Relaxed structures: CdZnSnO4

Biaxial strain was applied to CdZnSnO4 in the (001) plane. Positive strain is tensile. Indices refer to the conventional cell of the ordered crystal (Pmma). The atoms and the rest of the lattice relaxed, so that the only stress is the imposed one.

CdZnSnO4 (Pmma), -1.6% biaxial strain in the (001) plane, relaxed in PBE (VASP):
{"group": "Pmma", "cell": {"a": 6.168, "b": 3.254, "c": 9.243}, "sites": [["Cd", "2b", 0, 0.5, 0], ["O", "2e", 0.25, 0, 0.4995], ["O", "2e", 0.25, 0, 0.9474], ["O", "4j", 0.023, 0.5, 0.7378], ["Sn", "2e", 0.25, 0, 0.7163], ["Zn", "2f", 0.25, 0.5, 0.3861]]}

CdZnSnO4 (Pmma), -0.8% biaxial strain in the (001) plane, relaxed in PBE (VASP):
{"group": "Pmma", "cell": {"a": 6.218, "b": 3.28, "c": 9.157}, "sites": [["Cd", "2b", 0, 0.5, 0], ["O", "2e", 0.25, 0, 0.4974], ["O", "2e", 0.25, 0, 0.9489], ["O", "4j", 0.0249, 0.5, 0.7372], ["Sn", "2e", 0.25, 0, 0.7162], ["Zn", "2f", 0.25, 0.5, 0.3847]]}

CdZnSnO4 (Pmma), +0.8% biaxial strain in the (001) plane, relaxed in PBE (VASP):
{"group": "Pmma", "cell": {"a": 6.318, "b": 3.333, "c": 8.99}, "sites": [["Cd", "2b", 0, 0.5, 0], ["O", "2e", 0.25, 0, 0.4932], ["O", "2e", 0.25, 0, 0.9518], ["O", "4j", 0.0284, 0.5, 0.7359], ["Sn", "2e", 0.25, 0, 0.716], ["Zn", "2f", 0.25, 0.5, 0.3821]]}

CdZnSnO4 (Pmma), +1.6% biaxial strain in the (001) plane, relaxed in PBE (VASP):
{"group": "Pmma", "cell": {"a": 6.368, "b": 3.359, "c": 8.909}, "sites": [["Cd", "2b", 0, 0.5, 0], ["O", "2e", 0.25, 0, 0.4911], ["O", "2e", 0.25, 0, 0.9531], ["O", "4j", 0.0301, 0.5, 0.7352], ["Sn", "2e", 0.25, 0, 0.7159], ["Zn", "2f", 0.25, 0.5, 0.3808]]}

CdZnSnO4 (Pmma), +1.6% biaxial strain in the (001) plane, other dimensions held, relaxed in PBE (VASP):
{"group": "Pmma", "cell": {"a": 6.368, "b": 3.359, "c": 9.071}, "sites": [["Cd", "2b", 0, 0.5, 0], ["O", "2e", 0.25, 0, 0.4938], ["O", "2e", 0.25, 0, 0.9505], ["O", "4j", 0.0291, 0.5, 0.7356], ["Sn", "2e", 0.25, 0, 0.716], ["Zn", "2f", 0.25, 0.5, 0.3834]]}
